Relaxed structures: HfZrV2S8

Shear strain was applied to HfZrV2S8 between [010] and [100]. The strain is the decrease of the right angle between them, in hundredths of a radian. Indices refer to the conventional cell of the ordered crystal (P2/m). Only the atoms relaxed in the strained cells.

HfZrV2S8 (P2/m), +2.25% shear strain between [010] and [100], spin-polarized, relaxed in PBE+D3(BJ) (VASP):
{"group": "P-1", "cell": {"a": 3.413, "b": 5.929, "c": 11.14, "alpha": 89.81, "beta": 90.0, "gamma": 88.71}, "sites": [["Hf", "1e", 0.5, 0.5, 0], ["S", "2i", 0.0029, 0.3158, 0.3655], ["S", "2i", 0.003, 0.3193, 0.867], ["S", "2i", 0.4963, 0.1471, 0.6278], ["S", "2i", 0.4968, 0.1495, 0.1271], ["V", "1a", 0, 0, 0], ["V", "1b", 0, 0, 0.5], ["Zr", "1h", 0.5, 0.5, 0.5]]}

HfZrV2S8 (P2/m), +4.5% shear strain between [010] and [100], spin-polarized, relaxed in PBE+D3(BJ) (VASP):
{"group": "P-1", "cell": {"a": 3.413, "b": 5.93, "c": 11.14, "alpha": 89.81, "beta": 89.99, "gamma": 87.42}, "sites": [["Hf", "1e", 0.5, 0.5, 0], ["S", "2i", 0.0057, 0.3158, 0.3655], ["S", "2i", 0.0059, 0.3193, 0.867], ["S", "2i", 0.4925, 0.1472, 0.6278], ["S", "2i", 0.4936, 0.1497, 0.1271], ["V", "1a", 0, 0, 0], ["V", "1b", 0, 0, 0.5], ["Zr", "1h", 0.5, 0.5, 0.5]]}

HfZrV2S8 (P2/m), +6.75% shear strain between [010] and [100], spin-polarized, relaxed in PBE+D3(BJ) (VASP):
{"group": "P-1", "cell": {"a": 3.414, "b": 5.932, "c": 11.14, "alpha": 89.81, "beta": 89.99, "gamma": 86.13}, "sites": [["Hf", "1e", 0.5, 0.5, 0], ["S", "2i", 0.0086, 0.3157, 0.3654], ["S", "2i", 0.0089, 0.3193, 0.8669], ["S", "2i", 0.4889, 0.1474, 0.6278], ["S", "2i", 0.4904, 0.1499, 0.1271], ["V", "1a", 0, 0, 0], ["V", "1b", 0, 0, 0.5], ["Zr", "1h", 0.5, 0.5, 0.5]]}
